Na2LiCl2Br (P3m1)

The starting structure is that of NaCl (Fm-3m), with 1/3 of the Cl replaced by Br and 1/3 of the Na replaced by Li in one ordered arrangement.

VASP relaxed the cell in PBEsol, with PBE PAW potentials (Li_sv, Na_pv, Cl, Br), a 520 eV cutoff, Gaussian smearing of 0.02 eV. That geometry also served for G0W0@PBE (ABINIT) and rSCAN (Quantum ESPRESSO). A copy was also relaxed with the machine-learned potential PET-OMAD-S.

The G0W0@PBE gap is rough, as its k-mesh is coarse. The formation energy's elemental references include the Br2 molecule.

The crystal is trigonal (P3m1). Its primitive cell in POSCAR format:
Na2LiCl2Br
1.0
3.9061 0 0
-1.953 3.3828 0
0 0 9.6612
Li Na Cl Br
1 2 2 1
Direct
0.3333 0.6667 0.6564
0 0 0.0036
0.6667 0.3333 0.3425
0.3333 0.6667 0.1722
0 0 0.5119
0.6667 0.3333 0.8134

Li has 3 Br at 2.72 and 3 Cl at 2.65 Å.

Band gap (eV): PBEsol gives 4.38, G0W0@PBE gives 6.97, rSCAN gives 5.15
Formation energy (eV/atom): PBEsol gives −1.776, PET-OMAD-S gives −1.769
Volume per atom (Å³): PBEsol gives 21.28, PET-OMAD-S gives 21.31
Mean static permittivity: PBEsol gives 8.4
Bulk modulus (GPa): PBEsol gives 27, PET-OMAD-S gives 26
Harmonic-mean electron mass (m_e): PBEsol gives 0.381, rSCAN gives 0.394
Harmonic-mean hole mass (m_e): PBEsol gives 1.07, rSCAN gives 1.11
Mean electronic permittivity: PBEsol gives 2.86

In PBEsol the gap is direct; the valence edge is mainly Br p; the conduction edge is mainly Na s and Cl s.

At 0 K, PBEsol finds no imaginary vibration at the zone centre.

Computing times, on virtual CPUs of a shared server
Method | k-points | One run
PBEsol (VASP) | 7×7×3 | not given
rSCAN (Quantum ESPRESSO) | 7×7×3 | 4.1 min on 1 CPU
HSE06@PBE (GPAW) | 4×4×2 | not given
G0W0@PBE (ABINIT) | 3×3×1 | not given
PET-OMAD-S | n/a | under 1 s on 1 CPU
One run is the wall time to compute the 6-atom cell from scratch, at fixed geometry with those k-points, plus any analysis of its bands, orbitals and charges, which differs between methods.